NbCo2NiSi2 (Pmn21)

This crystal was derived from VCo2NiSi2 (Pmn21; itself made from VCoSi by substitution) by replacing V by Nb.

PBE: plane-wave DFT (VASP), gave the structure
SevenNet-l3i5: machine-learned potential, relaxed for itself
r2SCAN: meta-GGA DFT (Quantum ESPRESSO), at the PBE geometry

Computing times, on virtual CPUs of a shared server
Method | k-points | One run
PBE (VASP) | 8×5×4 | not given
r2SCAN (Quantum ESPRESSO) | 8×5×4 | 8 min on 16 CPUs
SevenNet-l3i5 | n/a | 1.3 s on 1 CPU
One run is the wall time to compute the 12-atom cell from scratch, at fixed geometry with those k-points, plus any analysis of its bands, orbitals and charges, which differs between methods.

The density of states is a broadened average over interpolated bands, and can be 20% or more from the value at the Fermi level itself. The properties listed below are for a state with no moment on Co or Ni.

The crystal is orthorhombic (Pmn21). Its primitive cell in POSCAR format:
NbCo2NiSi2
1.0
3.653 0 0
0 5.8579 0
0 0 6.9617
Si Nb Co Ni
4 2 4 2
Direct
0.5 0.9346 0.356
0.5 0.5156 0.1467
0 0.4844 0.6467
0 0.0654 0.856
0 0.2598 0.3232
0.5 0.7402 0.8232
0.5 0.1152 0.0541
0.5 0.5751 0.4697
0 0.8848 0.5541
0 0.4249 0.9697
0 0.8139 0.1502
0.5 0.1861 0.6502

At 0 K, SevenNet-l3i5 finds no imaginary vibration in a supercell of 24 atoms.

Property | Method and value
Formation energy (eV/atom) | PBE gives −0.532, SevenNet-l3i5 gives −0.595
Volume per atom (Å³) | PBE gives 12.41, SevenNet-l3i5 gives 12.34
Bulk modulus (GPa) | SevenNet-l3i5 gives 210
Density of states within 0.4 eV of E_F (states/eV per atom) | PBE gives 0.76, r2SCAN gives 0.69

It has no band gap in PBE.